Relaxed structures: InAl3P2As2

The Al and In atoms of InAl3P2As2 were arranged in different patterns on the sites that they share. All patterns used one cell of 16 atoms with 8 of these sites, and the atoms and the lattice relaxed.

InAl3P2As2 (Fmm2), relaxed in PBEsol (VASP):
{"group": "Fmm2", "cell": {"a": 8.009, "b": 8.031, "c": 22.658}, "sites": [["Al", "4a", 0, 0, 0.1293], ["Al", "4a", 0, 0, 0.3763], ["Al", "8b", 0.25, 0.25, 0.2479], ["Al", "8b", 0.25, 0.25, 0.4979], ["As", "8d", 0.2333, 0, 0.0597], ["As", "8d", 0.241, 0, 0.3099], ["In", "4a", 0, 0, 0.6247], ["In", "4a", 0, 0, 0.8786], ["P", "8c", 0, 0.235, 0.4402], ["P", "8c", 0, 0.2422, 0.19]]}

InAl3P2As2 (I212121), relaxed in PBEsol (VASP):
{"group": "I2_12_12_1", "cell": {"a": 5.67, "b": 5.672, "c": 22.671}, "sites": [["Al", "4c", 0, 0.25, 0.0638], ["Al", "4c", 0, 0.25, 0.3175], ["Al", "4c", 0, 0.25, 0.5612], ["As", "4a", 0.2235, 0, 0.25], ["As", "4b", 0.25, 0.0061, 0], ["In", "4c", 0, 0.25, 0.8161], ["P", "8d", 0.2416, 0.486, 0.3798]]}
